Au2CuAg2Sn (R3m)

This crystal was built from Au2CuIn2Sn (R3m; itself made from AuIn2 by substitution) by replacing In by Ag.

Method
We optimised the atoms and lattice with plane-wave PBEsol, keeping the symmetry. For comparison we relaxed it with the hybrid HSE06, the machine-learned potential PET-MAD-S 1.6 and r2SCAN.

Computing times, on virtual CPUs of a shared AMD EPYC server
Method | k-points | One run
PBEsol | 11×11×11 | 2.2 min on 1 CPU
r2SCAN | 11×11×11 | 2 min on 1 CPU
HSE06 | 9×9×9 | 86 s on 12 CPUs
PET-MAD-S 1.6 | n/a | under 1 s on 1 CPU
One run is the wall time to compute the 6-atom cell from scratch, at fixed geometry with those k-points, plus any analysis of its bands, orbitals and charges, which differs between methods.

A machine-learned potential finds that this structure, once disturbed, distorts and gains at least 87 meV per atom. HSE06 tends to make a metal's bands too wide and its moments too large, so a GGA is often nearer to measurement. The density of states is a broadened average over interpolated bands, and can be 20% or more from the value at the Fermi level itself. A review of the runs doubts the density of states, volume per atom and formation energy from HSE06, as this method may have relaxed the cell to another structure than the given one.

Structure
data_Au2CuAg2Sn
_symmetry_space_group_name_H-M 'R3m'
_symmetry_Int_Tables_number 160
_cell_length_a 4.549
_cell_length_b 4.549
_cell_length_c 19.89
_cell_angle_alpha 90
_cell_angle_beta 90
_cell_angle_gamma 120
loop_
_atom_site_label
_atom_site_fract_x
_atom_site_fract_y
_atom_site_fract_z
Cu1 0 0 0.3518
Ag1 0 0 0.6314
Ag2 0 0 0.8753
Sn1 0 0 0.1423
Au1 0 0 0.0097
Au2 0 0 0.4894

Stability
At 0 K, PET-MAD-S 1.6 finds almost no stiffness against one strain. In PBEsol it is unstable against its elements.

Properties
Property | PBEsol | HSE06 | PET-MAD-S 1.6 | r2SCAN
Formation energy (eV/atom) | 0.135 | 0.068 | 0.142 | 0.115
Volume per atom (Å³) | 19.81 | 18.98 | 20.72 | 20.49
Density of states at E_F (states/eV per atom) | 0.35 | 0.30 | n/a | 0.34

It has no band gap in PBEsol. It has none in HSE06 either.